Relaxed structures: SnMoSe4

One point defect at a time was put into SnMoSe4: Se vacancy (next to 2 Mo and 1 Sn); Mo vacancy; Sn vacancy. The perfect cell has 36 atoms. Its lattice was held, and the atoms relaxed.

SnMoSe4 (Cm), relaxed in rVV10:
{"group": "Cm", "cell": {"a": 12.282, "b": 3.577, "c": 6.825, "beta": 101.23}, "sites": [["Mo", "2a", 0.4929, 0.5, 0.654], ["Se", "2a", 0.1324, 0.5, 0.843], ["Se", "2a", 0.141, 0, 0.4295], ["Se", "2a", 0.3603, 0.5, 0.3232], ["Se", "2a", 0.3643, 0, 0.7573], ["Sn", "2a", 0.008, 0.5, 0.1593]]}

A neutral Se vacancy (next to 2 Mo and 1 Sn) in SnMoSe4 (Cm), 36-atom cell, relaxed in r2SCAN+rVV10:
35
Lattice="5.2754 5.2694 6.255 -5.2754 5.2694 -6.255 -7.029 5.2694 6.7544" pbc="T T T"
Mo -5.507 5.269 -4.018
Se -4.191 5.269 -1.875
Se -4.139 8.712 -1.875
Sn -6.074 7.006 -0.786
Se -1.774 1.759 1.141
Se -1.726 5.269 1.063
Se -1.774 8.779 1.141
Se -7.864 7.011 1.298
Se -5.544 10.539 1.506
Se -4.632 6.916 1.735
Mo -0.23 3.519 2.23
Mo -0.23 7.02 2.23
Mo -6.384 5.269 2.489
Mo -6.254 8.513 2.616
Se -2.219 3.476 3.882
Se -2.219 7.063 3.882
Se -2.188 10.539 3.875
Se -8.281 8.742 4.006
Se -8.281 12.335 4.006
Se 1.137 7.096 4.38
Se -4.982 8.743 4.619
Se -4.982 12.334 4.619
Se -5.14 5.269 4.664
Sn -0.646 5.269 4.979
Sn -0.799 8.802 5.469
Sn -6.996 10.539 5.671
Sn -7.017 7 5.807
Sn -7.017 14.078 5.807
Se -2.589 8.797 7.553
Se 0.644 8.893 7.99
Se -5.59 7.025 8.235
Se -5.6 10.539 8.211
Se -5.59 14.053 8.235
Mo -0.979 7.295 8.871
Se -3.087 10.539 10.357

A neutral Se vacancy (next to 2 Mo and 1 Sn) in SnMoSe4 (Cm), 36-atom cell, relaxed in rVV10:
35
Lattice="5.1736 5.3649 6.4188 -5.1736 5.3649 -6.4188 -7.0898 5.3649 7.0969" pbc="T T T"
Mo -5.41 5.365 -4.071
Se -4.092 5.365 -1.921
Se -4.028 8.865 -1.929
Sn -6.078 7.134 -0.735
Se -1.738 5.365 1.141
Se -1.82 1.784 1.232
Se -1.82 8.945 1.232
Se -7.898 7.128 1.454
Se -5.659 10.73 1.741
Se -4.628 7.033 1.877
Mo -0.231 3.568 2.342
Mo -0.231 7.162 2.342
Mo -6.389 5.365 2.673
Mo -6.262 8.644 2.853
Se -2.263 3.558 3.97
Se -2.263 7.172 3.97
Se -2.266 10.73 3.964
Se -8.336 8.928 4.175
Se -8.336 12.531 4.175
Se 1.145 7.23 4.489
Se -4.927 8.901 4.83
Se -4.927 12.559 4.83
Se -5.15 5.365 4.864
Sn -0.678 5.365 5.269
Sn -0.904 8.961 5.683
Sn -7.042 10.73 5.998
Sn -7.115 7.136 6.134
Sn -7.115 14.324 6.134
Se -2.724 8.966 7.872
Se 0.546 9.062 8.296
Se -5.654 7.151 8.64
Se -5.654 14.308 8.64
Se -5.651 10.73 8.655
Mo -1.089 7.451 9.272
Se -3.262 10.73 10.707

A neutral Mo vacancy in SnMoSe4 (Cm), 36-atom cell, relaxed in r2SCAN+rVV10:
35
Lattice="5.2754 5.2694 6.255 -5.2754 5.2694 -6.255 -7.029 5.2694 6.7544" pbc="T T T"
Se -5.006 5.269 -2.07
Se -4.017 8.804 -1.825
Sn -5.842 7.206 -0.676
Se -1.753 5.269 1.12
Se -1.304 1.702 1.197
Se -7.771 7.037 1.225
Se -1.304 8.836 1.197
Se -7.82 10.539 1.282
Se 1.113 1.769 1.47
Se 1.113 8.77 1.47
Se -4.59 7.036 1.702
Se -4.621 10.539 1.662
Mo -0.131 3.712 2.303
Mo -0.131 6.827 2.303
Mo -6.311 5.269 2.411
Mo -6.318 8.822 2.408
Mo -6.318 12.256 2.408
Se -2.076 3.495 3.946
Se -2.076 7.044 3.946
Se -8.356 8.897 3.94
Se -8.356 12.181 3.94
Se 1.258 7.004 4.43
Se -5.163 5.269 4.606
Se -5.009 8.744 4.554
Se -5.009 12.334 4.554
Se -3.462 10.539 4.709
Sn -0.612 5.269 5.445
Sn -7.21 7 5.452
Sn -7.21 14.078 5.452
Sn -0.566 8.603 5.579
Sn -7.076 10.539 5.747
Se -2.496 8.771 7.48
Se 0.686 8.772 7.957
Se -5.488 10.539 8.149
Se -3.151 10.539 10.119

A neutral Mo vacancy in SnMoSe4 (Cm), 36-atom cell, relaxed in rVV10:
35
Lattice="5.1736 5.3649 6.4188 -5.1736 5.3649 -6.4188 -7.0898 5.3649 7.0969" pbc="T T T"
Se -4.851 5.365 -2.074
Se -3.942 8.971 -1.889
Sn -5.801 7.32 -0.654
Se -1.388 1.741 1.224
Se -1.815 5.365 1.184
Se -1.388 8.989 1.224
Se -7.783 7.16 1.397
Se -7.85 10.73 1.443
Se 1.089 1.751 1.631
Se 1.089 8.979 1.631
Se -4.572 7.177 1.845
Se -4.594 10.73 1.87
Mo -0.182 3.738 2.405
Mo -0.182 6.991 2.405
Mo -6.276 5.365 2.605
Mo -6.323 8.981 2.595
Mo -6.323 12.478 2.595
Se -2.152 3.547 4.011
Se -2.152 7.183 4.011
Se -8.424 9.022 4.1
Se -8.424 12.437 4.1
Se 1.232 7.124 4.53
Se -5.079 5.365 4.79
Se -5.001 8.869 4.778
Se -5.001 12.59 4.778
Se -3.453 10.73 4.985
Sn -0.698 5.365 5.696
Sn -7.237 7.133 5.796
Sn -0.628 8.775 5.765
Sn -7.237 14.326 5.796
Sn -7.227 10.73 6.028
Se -2.61 8.935 7.816
Se 0.601 8.918 8.264
Se -5.607 10.73 8.573
Se -3.24 10.73 10.506

A neutral Sn vacancy in SnMoSe4 (Cm), 36-atom cell, relaxed in r2SCAN+rVV10:
35
Lattice="5.2754 5.2694 6.255 -5.2754 5.2694 -6.255 -7.029 5.2694 6.7544" pbc="T T T"
Se -4.095 5.277 -1.978
Se -4.095 8.774 -1.978
Se -1.76 5.196 0.905
Se -1.76 8.855 0.905
Se -1.741 1.756 1.131
Se -7.461 7.026 1.181
Se -7.836 10.562 1.337
Se -4.618 10.553 1.818
Se -4.533 7.026 1.866
Mo -0.42 7.026 2.094
Mo -0.227 3.583 2.24
Mo -0.227 10.469 2.24
Mo -6.323 5.264 2.513
Mo -6.323 8.787 2.513
Mo -6.324 12.295 2.477
Se -2.664 7.026 3.427
Se -2.155 3.663 3.814
Se -2.155 10.389 3.814
Se -8.353 8.744 4.068
Se -8.331 12.295 4.073
Se 0.329 7.026 4.469
Se -5.108 5.264 4.719
Se -5.108 8.788 4.719
Se -5.077 12.295 4.676
Sn -6.977 10.537 5.629
Sn -6.977 14.054 5.629
Sn -0.673 4.799 5.682
Sn -0.673 9.252 5.682
Sn -7.012 7.026 5.763
Se -2.56 8.76 7.592
Se 0.657 8.768 8.073
Se -5.617 7.026 8.24
Se -5.638 10.65 8.237
Se -5.638 13.941 8.237
Se -3.078 10.577 10.323

A neutral Sn vacancy in SnMoSe4 (Cm), 36-atom cell, relaxed in rVV10:
35
Lattice="5.1736 5.3649 6.4188 -5.1736 5.3649 -6.4188 -7.0898 5.3649 7.0969" pbc="T T T"
Mo -5.427 5.317 -4.073
Se -4.008 5.398 -1.994
Se -4.008 8.908 -1.994
Se -1.79 5.298 1.016
Se -1.79 9.008 1.016
Se -1.776 1.788 1.182
Se -7.536 7.153 1.346
Se -7.873 10.756 1.483
Se -4.583 7.153 1.98
Se -4.635 10.738 1.958
Mo -0.408 7.153 2.225
Mo -0.253 3.624 2.346
Mo -6.368 5.356 2.705
Mo -6.368 8.951 2.705
Mo -6.345 12.518 2.676
Se -2.67 7.153 3.593
Se -2.219 3.621 3.939
Se -2.219 10.685 3.939
Se -8.414 8.907 4.275
Se -8.378 12.518 4.284
Se 0.364 7.153 4.623
Se -5.07 5.355 4.875
Se -5.07 8.951 4.875
Se -5.044 12.518 4.853
Sn -0.769 4.892 5.872
Sn -0.769 9.414 5.872
Sn -7.012 10.722 5.964
Sn -7.012 14.314 5.964
Sn -7.043 7.153 6.078
Se -2.7 8.915 7.902
Se 0.538 8.933 8.377
Se -5.674 7.153 8.667
Se -5.694 10.827 8.691
Se -5.694 14.209 8.691
Se -3.24 10.764 10.694
